Crystal record: MgBe2Cd2HgTe6 (Pm)

MgBe2Cd2HgTe6 was derived from Be3Cd2HgTe6 (Pm; itself made from CdTe by substitution) by replacing 33.3% of the Be by Mg in an ordered pattern.

The geometry is from r2SCAN (VASP, 450 eV cutoff) under symmetry constraints. Single-point runs followed with the hybrid PBE0 (VASP). Values from PBEsol (GPAW) follow a separate relaxation.

Computing times, on virtual CPUs of a shared Intel Xeon server
Method | k-points | One run
r2SCAN (VASP) | 3×6×2 | not given
r2SCAN (GPAW) | 3×6×2 | 7.1 min on 8 CPUs
PBEsol (GPAW) | 3×6×2 | 2.8 min on 2 CPUs
GLLB-SC (GPAW) | 3×6×2 | 3.8 min on 2 CPUs
PBE0 (VASP) | 2×3×1 | not given
One run is the wall time to compute the 12-atom cell from scratch, at fixed geometry with those k-points, plus any analysis of its bands, orbitals and charges, which differs between methods.

Spin-orbit coupling is left out of the properties listed below, though the crystal holds Hg and Te.

Monoclinic, Pm (No. 6), with a = 7.690 Å, b = 4.377 Å, c = 10.845 Å, β = 90.7°
Mg 1a (0.005, 0, 0.9967)
Be 1a (0.658, 0, 0.6641), 1a (0.343, 0, 0.3355)
Cd 1b (0.834, 1/2, 0.3466), 1b (0.166, 1/2, 0.6560)
Te 1b (0.519, 1/2, 0.7370), 1a (0.965, 0, 0.7390), 1b (0.198, 1/2, 0.3980), 1a (0.333, 0, 0.1073), 1a (0.638, 0, 0.4356), 1b (0.841, 1/2, 0.0885)
Hg 1b (1/2, 1/2, 0.9957)

At 0 K, the machine-learned potential MACE-MPA-0 finds no imaginary vibration in a supercell of 24 atoms. Its r2SCAN energy of mixing from Be3Cd2HgTe6 and Mg3Cd2HgTe6 in the Pm structure is +13 meV/atom.

Band gap (eV): r2SCAN gives 1.54, PBE0 gives 2.58, PBEsol gives 1.14
Formation energy (eV/atom): r2SCAN gives −0.497, PBEsol gives −0.361
Volume per atom (Å³): r2SCAN gives 30.42, PBEsol gives 29.50
Harmonic-mean electron mass (m_e): r2SCAN gives 0.149, PBEsol gives 0.117

In r2SCAN the gap is direct; the valence edge is mainly Te p; the conduction edge is mainly Te s and Hg s.